Relaxed structures: Ta3Nb5

One point defect at a time was put into Ta3Nb5: Nb vacancy (site 2 of 3); Nb vacancy (site 3 of 3); Ta vacancy (site 2 of 2). The perfect cell has 32 atoms. Its lattice was held, and the atoms relaxed.

A neutral Nb vacancy (site 2 of 3) in Ta3Nb5 (P4/mmm), 32-atom cell, relaxed in r2SCAN:
{"group": "I4mm", "cell": {"a": 6.605, "c": 26.433}, "sites": [["Nb", "2a", 0, 0, 0.2505], ["Nb", "2a", 0, 0, 0.3767], ["Nb", "2a", 0, 0, 0.6246], ["Nb", "2a", 0, 0, 0.7502], ["Nb", "2a", 0, 0, 0.8739], ["Nb", "4b", 0, 0.5, 0.1246], ["Nb", "4b", 0, 0.5, 0.2482], ["Nb", "4b", 0, 0.5, 0.3754], ["Nb", "8c", 0.247, 0.247, 0.0644], ["Nb", "8c", 0.249, 0.249, 0.4378], ["Ta", "2a", 0, 0, 0.5001], ["Ta", "2a", 0, 0, 0.9981], ["Ta", "4b", 0, 0.5, 0.0018], ["Ta", "8c", 0.2494, 0.2494, 0.6866], ["Ta", "8c", 0.2499, 0.2499, 0.3115]]}

A neutral Nb vacancy (site 2 of 3) in Ta3Nb5 (P4/mmm), 32-atom cell, relaxed in PBEsol:
{"group": "I4mm", "cell": {"a": 6.549, "c": 26.218}, "sites": [["Nb", "2a", 0, 0, 0.2504], ["Nb", "2a", 0, 0, 0.3765], ["Nb", "2a", 0, 0, 0.6247], ["Nb", "2a", 0, 0, 0.7503], ["Nb", "2a", 0, 0, 0.8743], ["Nb", "4b", 0, 0.5, 0.1245], ["Nb", "4b", 0, 0.5, 0.2484], ["Nb", "4b", 0, 0.5, 0.3754], ["Nb", "8c", 0.2475, 0.2475, 0.0643], ["Nb", "8c", 0.2492, 0.2492, 0.4379], ["Ta", "2a", 0, 0, 0.5], ["Ta", "2a", 0, 0, 0.9986], ["Ta", "4b", 0, 0.5, 0.0015], ["Ta", "8c", 0.2498, 0.2498, 0.1865], ["Ta", "8c", 0.2499, 0.2499, 0.8115]]}

A neutral Nb vacancy (site 3 of 3) in Ta3Nb5 (P4/mmm), 32-atom cell, relaxed in r2SCAN:
{"group": "I4mm", "cell": {"a": 6.605, "c": 26.433}, "sites": [["Nb", "2a", 0, 0, 0.1861], ["Nb", "2a", 0, 0, 0.6871], ["Nb", "2a", 0, 0, 0.8129], ["Nb", "4b", 0, 0.5, 0.1889], ["Nb", "4b", 0, 0.5, 0.3129], ["Nb", "8c", 0.2472, 0.2472, 0.3731], ["Nb", "8c", 0.2492, 0.2492, 0.9993], ["Nb", "8c", 0.25, 0.25, 0.6263], ["Ta", "2a", 0, 0, 0.0609], ["Ta", "2a", 0, 0, 0.4393], ["Ta", "2a", 0, 0, 0.564], ["Ta", "2a", 0, 0, 0.9377], ["Ta", "4b", 0, 0.5, 0.0624], ["Ta", "4b", 0, 0.5, 0.436], ["Ta", "8c", 0.2496, 0.2496, 0.7511]]}

A neutral Nb vacancy (site 3 of 3) in Ta3Nb5 (P4/mmm), 32-atom cell, relaxed in PBEsol:
{"group": "I4mm", "cell": {"a": 6.549, "c": 26.218}, "sites": [["Nb", "2a", 0, 0, 0.1865], ["Nb", "2a", 0, 0, 0.6869], ["Nb", "2a", 0, 0, 0.8128], ["Nb", "4b", 0, 0.5, 0.1887], ["Nb", "4b", 0, 0.5, 0.3129], ["Nb", "8c", 0.2478, 0.2478, 0.3731], ["Nb", "8c", 0.2494, 0.2494, 0.9992], ["Nb", "8c", 0.2499, 0.2499, 0.6263], ["Ta", "2a", 0, 0, 0.0613], ["Ta", "2a", 0, 0, 0.4387], ["Ta", "2a", 0, 0, 0.5636], ["Ta", "2a", 0, 0, 0.9377], ["Ta", "4b", 0, 0.5, 0.0624], ["Ta", "4b", 0, 0.5, 0.4362], ["Ta", "8c", 0.2496, 0.2496, 0.2511]]}

A neutral Ta vacancy (site 2 of 2) in Ta3Nb5 (P4/mmm), 32-atom cell, relaxed in r2SCAN:
{"group": "I4mm", "cell": {"a": 6.605, "c": 26.433}, "sites": [["Nb", "2a", 0, 0, 0.1857], ["Nb", "2a", 0, 0, 0.3116], ["Nb", "2a", 0, 0, 0.6884], ["Nb", "2a", 0, 0, 0.8127], ["Nb", "4b", 0, 0.5, 0.1872], ["Nb", "4b", 0, 0.5, 0.315], ["Nb", "8c", 0.2445, 0.2445, 0.498], ["Nb", "8c", 0.2476, 0.2476, 0.3762], ["Nb", "8c", 0.2485, 0.2485, 0.1246], ["Ta", "2a", 0, 0, 0.0615], ["Ta", "2a", 0, 0, 0.5657], ["Ta", "2a", 0, 0, 0.9377], ["Ta", "4b", 0, 0.5, 0.0602], ["Ta", "4b", 0, 0.5, 0.4375], ["Ta", "8c", 0.2493, 0.2493, 0.751]]}

A neutral Ta vacancy (site 2 of 2) in Ta3Nb5 (P4/mmm), 32-atom cell, relaxed in PBEsol:
{"group": "I4mm", "cell": {"a": 6.549, "c": 26.218}, "sites": [["Nb", "2a", 0, 0, 0.186], ["Nb", "2a", 0, 0, 0.3119], ["Nb", "2a", 0, 0, 0.6883], ["Nb", "2a", 0, 0, 0.8126], ["Nb", "4b", 0, 0.5, 0.1872], ["Nb", "4b", 0, 0.5, 0.3147], ["Nb", "8c", 0.2455, 0.2455, 0.4981], ["Nb", "8c", 0.248, 0.248, 0.3761], ["Nb", "8c", 0.2488, 0.2488, 0.1246], ["Ta", "2a", 0, 0, 0.0617], ["Ta", "2a", 0, 0, 0.565], ["Ta", "2a", 0, 0, 0.9376], ["Ta", "4b", 0, 0.5, 0.0605], ["Ta", "4b", 0, 0.5, 0.4375], ["Ta", "8c", 0.2494, 0.2494, 0.751]]}
